Relaxed structures: GeCSi6

Biaxial strain was applied to GeCSi6 in the (001) plane. Positive strain is tensile. Indices refer to the conventional cell of the ordered crystal (Pm). The atoms and the rest of the lattice relaxed, so that the only stress is the imposed one.

GeCSi6 (Pm), -1.5% biaxial strain in the (001) plane, relaxed in PBE (GPAW):
{"group": "Pm", "cell": {"a": 6.009, "b": 3.608, "c": 6.498, "beta": 90.43}, "sites": [["C", "1a", 0.5625, 0, 0.3237], ["Ge", "1a", 0.4511, 0, 0.6255], ["Si", "1a", 0.0569, 0, 0.6508], ["Si", "1a", 0.8842, 0, 0.332], ["Si", "1b", 0.063, 0.5, 0.1839], ["Si", "1b", 0.4584, 0.5, 0.1996], ["Si", "1b", 0.569, 0.5, 0.8414], ["Si", "1b", 0.9548, 0.5, 0.8432]]}

GeCSi6 (Pm), -3% biaxial strain in the (001) plane, relaxed in PBE (GPAW):
{"group": "Pm", "cell": {"a": 5.918, "b": 3.553, "c": 6.569, "beta": 90.4}, "sites": [["C", "1a", 0.5618, 0, 0.3239], ["Ge", "1a", 0.4521, 0, 0.6233], ["Si", "1a", 0.0555, 0, 0.6491], ["Si", "1a", 0.8854, 0, 0.333], ["Si", "1b", 0.0635, 0.5, 0.1817], ["Si", "1b", 0.4593, 0.5, 0.2], ["Si", "1b", 0.5668, 0.5, 0.8442], ["Si", "1b", 0.9556, 0.5, 0.8449]]}

GeCSi6 (Pm), -4.5% biaxial strain in the (001) plane, relaxed in PBE (GPAW):
{"group": "Pm", "cell": {"a": 5.826, "b": 3.498, "c": 6.658, "beta": 90.29}, "sites": [["C", "1a", 0.5609, 0, 0.3244], ["Ge", "1a", 0.4535, 0, 0.6207], ["Si", "1a", 0.0537, 0, 0.6465], ["Si", "1a", 0.8866, 0, 0.3337], ["Si", "1b", 0.0639, 0.5, 0.1787], ["Si", "1b", 0.4606, 0.5, 0.201], ["Si", "1b", 0.5643, 0.5, 0.8483], ["Si", "1b", 0.9565, 0.5, 0.8467]]}

GeCSi6 (Pm), -4.5% biaxial strain in the (001) plane, other dimensions held, relaxed in PBE (GPAW):
{"group": "Pm", "cell": {"a": 5.826, "b": 3.498, "c": 6.443, "beta": 90.43}, "sites": [["C", "1a", 0.5602, 0, 0.3214], ["Ge", "1a", 0.4523, 0, 0.6218], ["Si", "1a", 0.0554, 0, 0.6487], ["Si", "1a", 0.8838, 0, 0.3325], ["Si", "1b", 0.066, 0.5, 0.1841], ["Si", "1b", 0.4604, 0.5, 0.1995], ["Si", "1b", 0.5658, 0.5, 0.8448], ["Si", "1b", 0.9561, 0.5, 0.8471]]}
